Relaxed structures: FeCoC2O6

In FeCoC2O6, every Fe atom was replaced by Mn or Ni. Each began in the structure of FeCoC2O6, and the atoms and the lattice relaxed within its symmetry.

MnCoC2O6 (R-3), spin-polarized, not the ground state, relaxed in LDA (VASP):
{"group": "R-3", "cell": {"a": 4.63, "c": 14.535}, "sites": [["C", "6c", 0, 0, 0.2477], ["Co", "3b", 0, 0, 0.5], ["Mn", "3a", 0, 0, 0], ["O", "18f", 0.0052, 0.7243, 0.248]]}

NiCoC2O6 (R-3), spin-polarized, relaxed in LDA (VASP):
{"group": "R-3", "cell": {"a": 4.545, "c": 14.19}, "sites": [["C", "6c", 0, 0, 0.2506], ["Co", "3b", 0, 0, 0.5], ["Ni", "3a", 0, 0, 0], ["O", "18f", 0.0003, 0.2835, 0.7497]]}
